Relaxed structures: TiGe2

One point defect at a time was put into TiGe2: Ti vacancy; Ge vacancy. The perfect cell has 36 atoms. Its lattice was held, and the atoms relaxed.

A neutral Ti vacancy in TiGe2 (Fddd), 36-atom cell, relaxed in LDA:
{"group": "C222", "cell": {"a": 8.651, "b": 14.847, "c": 8.452}, "sites": [["Ge", "4i", 0, 0, 0.3324], ["Ge", "4j", 0, 0.5, 0.1657], ["Ge", "4k", 0.25, 0.25, 0.5824], ["Ge", "4k", 0.25, 0.25, 0.9232], ["Ge", "8l", 0.0009, 0.1669, 0.8306], ["Ge", "8l", 0.0012, 0.3335, 0.3282], ["Ge", "8l", 0.2411, 0.0779, 0.0756], ["Ge", "8l", 0.2497, 0.0836, 0.4169], ["Ti", "2c", 0, 0.5, 0.5], ["Ti", "4g", 0, 0.3341, 0], ["Ti", "4h", 0, 0.1677, 0.5], ["Ti", "4k", 0.25, 0.25, 0.2477], ["Ti", "8l", 0.2481, 0.4164, 0.7462]]}

A neutral Ge vacancy in TiGe2 (Fddd), 36-atom cell, relaxed in LDA:
35
Lattice="0 -8.4517 0 -7.4234 0 4.3255 -7.4234 0 -4.3255" pbc="T T T"
Ti -7.421 -4.219 -4.309
Ge -7.34 -7.071 -4.219
Ti -8.7 -6.303 -2.153
Ge -6.186 -5.03 -2.163
Ge -8.668 -3.532 -2.162
Ti -6.186 -2.201 -2.163
Ge -8.488 -0.563 -2.179
Ge -3.885 -0.563 -2.146
Ge -5.032 -7.071 -0.107
Ti -12.37 -8.443 -0.043
Ti -7.426 -8.443 0.043
Ge -9.898 -7.051 0
Ge -12.39 -5.696 0.019
Ge -7.406 -5.696 -0.019
Ge -2.474 -5.691 0
Ti -9.898 -4.249 0
Ti -4.951 -4.219 -0.016
Ge -12.346 -2.805 -0.009
Ge -7.449 -2.805 0.009
Ge -2.474 -2.785 0
Ge -14.804 -1.417 0.019
Ge -9.898 -1.387 0
Ge -4.992 -1.417 -0.019
Ti -2.474 -0.043 0
Ge -3.725 -7.746 2.113
Ge -8.647 -7.746 2.213
Ti -6.186 -6.351 2.163
Ti -11.095 -6.303 2.153
Ge -8.645 -4.908 2.172
Ge -3.728 -4.908 2.154
Ge -11.128 -3.532 2.162
Ge -6.186 -3.547 2.163
Ti -8.669 -2.086 2.174
Ti -3.703 -2.086 2.151
Ge -6.186 -0.678 2.163
